Computed properties of Mg2CdZn3Te6 (P3m1)

Mg2CdZn3Te6 was built from Mg2CdZn3O6 (P3m1; itself made from ZnO by substitution) by replacing O by Te.

We optimised the atoms and lattice with plane-wave PBEsol in VASP, keeping the symmetry. We then ran the hybrid HSE06@PBE (GPAW) on the result. For comparison we relaxed it with the machine-learned potential MACE-MPA-0.

Computing times, on virtual CPUs of a shared server
Method | k-points | One run
PBEsol (VASP) | 6×6×1 | not given
HSE06@PBE (GPAW) | 4×4×1 | 3 min on 6 CPUs
MACE-MPA-0 | n/a | under 1 s on 1 CPU
One run is the wall time to compute the 12-atom cell from scratch, at fixed geometry with those k-points, plus any analysis of its bands, orbitals and charges, which differs between methods.

Spin-orbit coupling is left out of the properties listed below, though the crystal holds Te.

data_Mg2CdZn3Te6
_symmetry_space_group_name_H-M 'P3m1'
_symmetry_Int_Tables_number 156
_cell_length_a 4.409
_cell_length_b 4.409
_cell_length_c 21.934
_cell_angle_alpha 90
_cell_angle_beta 90
_cell_angle_gamma 120
loop_
_atom_site_label
_atom_site_fract_x
_atom_site_fract_y
_atom_site_fract_z
Te1 0 0 0.7173
Te2 0.3333 0.6667 0.8751
Te3 0 0 0.3684
Te4 0.3333 0.6667 0.5435
Te5 0 0 0.0332
Te6 0.3333 0.6667 0.2107
Mg1 0 0 0.4959
Mg2 0.3333 0.6667 0.6703
Zn1 0 0 0.8375
Zn2 0.3333 0.6667 0.9957
Zn3 0.3333 0.6667 0.3307
Cd1 0 0 0.1609

At 0 K, MACE-MPA-0 finds no imaginary vibration in a supercell of 48 atoms.

Property | Method and value
Band gap (eV) | PBEsol gives 1.02, HSE06@PBE gives 1.89
Formation energy (eV/atom) | PBEsol gives −0.513, MACE-MPA-0 gives −0.618
Volume per atom (Å³) | PBEsol gives 30.77, MACE-MPA-0 gives 32.58
Bulk modulus (GPa) | MACE-MPA-0 gives 40
Harmonic-mean electron mass (m_e) | PBEsol gives 0.103

In PBEsol the gap is direct; the valence edge is mainly Te p; the conduction edge is mainly Zn s and Te s. mBJ in the program VASP has no result, as it failed a test of convergence.